Orthorhombic Dy2FeSbAs from first principles

The starting structure is that of Tb2NiAs2 (P63/mmc), with Tb replaced by Dy, Ni replaced by Fe, and the As on one of its sites replaced by Sb.

VASP relaxed the atoms and the lattice in PBE, with PBE PAW potentials (Fe_pv, As, Sb, Dy_3), a 520 eV cutoff, Gaussian smearing of 0.1 eV and 6×4×2 k-points along the computed cell's own vectors. The spins are collinear and spin–orbit coupling is left out, so no moment has an orbital part. An atom's moment is the part within a sphere round it, so the atoms' moments needn't add up to the cell's. In a test, such moments on V to Ni lay typically 0.2 to 0.4 μB from measured ordered moments. In a test, a search of spin orders like the one below ended with antiparallel spins for three in four known antiferromagnets, and with parallel ones for seven in eight ferromagnets.

Computing times, on virtual CPUs of a shared server
Method | k-points | Work | Runs | Total CPU time
PBE (VASP) | 6×4×2 | 1 cell of 20 atoms, relaxed | 10 | 8.3 h
A total includes any relaxation, mostly from another method's geometry, and further runs for band edges, spin states, other properties or references, whose cells and meshes can differ.

A machine-learned potential finds that the relaxed structure, once disturbed, distorts and gains about 49 meV per atom or more. The 4f electrons of Dy are frozen in the core, as in Dy³⁺, so no computed moment includes theirs. By Hund's rules the free ion has 10 μB, from spin and orbit together, and a crystal's field can lower that. The PBE formation energy is against the pure elements, each relaxed by the same method, and has no fitted corrections. In a test on known compounds, such values lay typically 0.05 eV per atom from measured enthalpies, and over 0.18 in one case of ten. It doesn't show whether the crystal is stable against other compounds.

The crystal is orthorhombic (Cmcm). Its 20-atom cell in extended XYZ format, in Å:
20
Lattice="4.4543 0 0 0 7.6515 0 0 0 13.195" pbc="T T T"
Fe 0 7.593 9.896
Fe 0 0.058 3.299
Fe 2.227 3.767 9.896
Fe 2.227 3.884 3.299
As 0 0 0
As 0 0 6.597
As 2.227 3.826 0
As 2.227 3.826 6.597
Sb 2.227 1.301 3.299
Sb 0 2.525 9.896
Sb 0 5.127 3.299
Sb 2.227 6.35 9.896
Dy 2.227 1.267 11.742
Dy 0 2.558 1.453
Dy 0 2.558 5.144
Dy 2.227 1.267 8.05
Dy 0 5.093 11.742
Dy 2.227 6.384 1.453
Dy 2.227 6.384 5.144
Dy 0 5.093 8.05

Spin moments in μB, without the 4f electrons of Dy, in the same order of atoms:
PBE: 2.08 −2.08 −2.08 2.08 0.00 0.00 0.00 0.00 −0.01 −0.01 0.01 0.01 −0.01 −0.01 −0.01 −0.01 0.01 0.01 0.01 0.01

Net spin moment of the 20-atom cell, without the 4f electrons of Dy: PBE gives 0.00 μB
Formation energy: PBE gives −0.829 eV/atom
Volume: PBE gives 22.49 Å³ per atom

In PBE the state given has antiparallel spins that cancel, and no gap or one of under 0.1 eV. Its spins started with sizes of 3 μB on Fe. The cell was doubled to hold this order. The crystal was first relaxed from a start with parallel spins, and two other patterns of signs were then tried at that geometry. The lower lay 4 meV per atom of Fe below the first state, so it was relaxed in its turn and is the one given. The first had parallel spins, with a net moment of 8.72 μB for this cell. So small a difference leaves the true order open. The relaxation kept the symmetry of the atoms and their starting spins. Any distortions of under 0.02 Å were then averaged out. The crystal started in the space group P63/mmc and ended in Cmcm. That change may belong to this one state at 0 K, and need not be seen in a sample.